Computed properties of FeSCl7 (P1)

This crystal was built from FeTeCl7 (P1) by replacing Te by S.

r2SCAN+D3(BJ): meta-GGA DFT (VASP), gave the structure
HSE06+D3(BJ): hybrid DFT (VASP), at the r2SCAN+D3(BJ) geometry

Computing times, on virtual CPUs of a shared Intel Xeon server
Method | k-points | One run
r2SCAN+D3(BJ) (VASP) | 4×3×3 | not given
r2SCAN+D3(BJ) (GPAW) | 4×3×3 | 8.3 min on 8 CPUs
TPSSh (VASP) | 2×2×2 | not given
HSE06+D3(BJ) (VASP) | 2×2×2 | not given
One run is the wall time to compute the 18-atom cell from scratch, at fixed geometry with those k-points, plus any analysis of its bands, orbitals and charges, which differs between methods.

The formation energy's elemental references include the S8 molecule. Bulk FeSCl7 was computed with parallel spins. At its relaxed geometry under rev-vdW-DF2, one antiparallel start ends within 15 meV per magnetic atom, so the true order is left open.

The crystal is triclinic (P1). Its primitive cell in extended XYZ format, in Å:
18
Lattice="6.2169 -0.0454 -0.0153 0.9773 8.0292 0.0482 2.0603 0.4236 9.3735" pbc="T T T"
Cl 1.978 5.382 5.078
Cl 1.95 2.961 2.286
Cl 3.513 4.381 8.245
Cl 2.632 1.989 5.602
Cl 4.165 0.76 8.936
Cl 4.232 7.528 3.087
Cl 5.062 6.855 6.005
Cl 4.167 4.819 0.081
Cl 5.012 4.029 3.801
Cl 6.149 3.149 7.188
Cl 5.267 1.655 0.889
Cl 5.947 0.552 4.231
Cl 8.24 7.555 7.714
Cl 7.21 6.305 1.615
Fe 0.983 7.945 0.106
Fe 2.887 3.604 4.156
S 5.233 3.587 8.913
S 5.811 6.922 4.156

Property | Method and value
Band gap (eV) | r2SCAN+D3(BJ) gives 1.97, HSE06+D3(BJ) gives 3.37
Formation energy (eV/atom) | r2SCAN+D3(BJ) gives −0.715
Spin moment per atom (μB) | r2SCAN+D3(BJ) gives 0.56, HSE06+D3(BJ) gives 0.56
Volume per atom (Å³) | r2SCAN+D3(BJ) gives 26.02

In r2SCAN+D3(BJ) the valence edge is mainly Cl p and Fe d; the conduction edge is mainly Fe d. Local-orbital LDA in the program GPAW disagrees on the band gap, giving 0.99 eV. vdW-DF2 typically makes a semiconductor's gap 1.0 eV too narrow. VdW-DF2 in the program VASP disagrees on the band gap, giving 1.05 eV. PBEsol+DMFT in the program w2dynamics has no result, as it moved more charge than its fixed density allows.

A sample of this composition has been made, with a cell that fits P21/c (Rybakov et al., 1991).

At 0 K, the machine-learned potential PET-OMat-S+D3(BJ) finds no imaginary vibration in a supercell of 72 atoms.